Relaxed structures: SnGeO4

In SnGeO4, every Ge atom was replaced by Si or Hf. Each began in the structure of SnGeO4, and the atoms and the lattice relaxed within its symmetry.

SnGeO4 (Cmmm), relaxed in PBE (CP2K):
{"group": "Cmmm", "cell": {"a": 6.542, "b": 6.677, "c": 3.124}, "sites": [["Ge", "2c", 0, 0.5, 0.5], ["O", "4h", 0.2063, 0, 0.5], ["O", "4i", 0, 0.3179, 0], ["Sn", "2a", 0, 0, 0]]}

SnSiO4 (Cmmm), relaxed in PBE (CP2K):
{"group": "Cmmm", "cell": {"a": 6.316, "b": 6.521, "c": 3.008}, "sites": [["O", "4h", 0.2193, 0, 0.5], ["O", "4i", 0, 0.3244, 0], ["Si", "2c", 0, 0.5, 0.5], ["Sn", "2a", 0, 0, 0]]}

SnHfO4 (Cmmm), relaxed in PBE (CP2K):
{"group": "Cmmm", "cell": {"a": 6.844, "b": 6.892, "c": 3.242}, "sites": [["Hf", "2c", 0, 0.5, 0.5], ["O", "4g", 0.1907, 0.5, 0], ["O", "4j", 0, 0.1963, 0.5], ["Sn", "2a", 0, 0, 0]]}

SnHfO4 (Cmmm), held on the lattice of SnGeO4, relaxed in PBEsol (Quantum ESPRESSO):
{"group": "Cmmm", "cell": {"a": 6.451, "b": 6.562, "c": 3.058}, "sites": [["Hf", "2c", 0, 0.5, 0.5], ["O", "4h", 0.195, 0, 0.5], ["O", "4i", 0, 0.3015, 0], ["Sn", "2a", 0, 0, 0]]}

SnHfO4 (Cmmm), held on the lattice of SnGeO4, relaxed in r2SCAN (VASP):
{"group": "Cmmm", "cell": {"a": 6.443, "b": 6.552, "c": 3.048}, "sites": [["Hf", "2c", 0, 0.5, 0.5], ["O", "4h", 0.1954, 0, 0.5], ["O", "4i", 0, 0.3014, 0], ["Sn", "2a", 0, 0, 0]]}

SnHfO4 (Cmmm), held on the lattice of SnGeO4, relaxed in PBE (CP2K):
{"group": "Cmmm", "cell": {"a": 6.543, "b": 6.678, "c": 3.123}, "sites": [["Hf", "2c", 0, 0.5, 0.5], ["O", "4h", 0.196, 0, 0.5], ["O", "4i", 0, 0.3054, 0], ["Sn", "2a", 0, 0, 0]]}
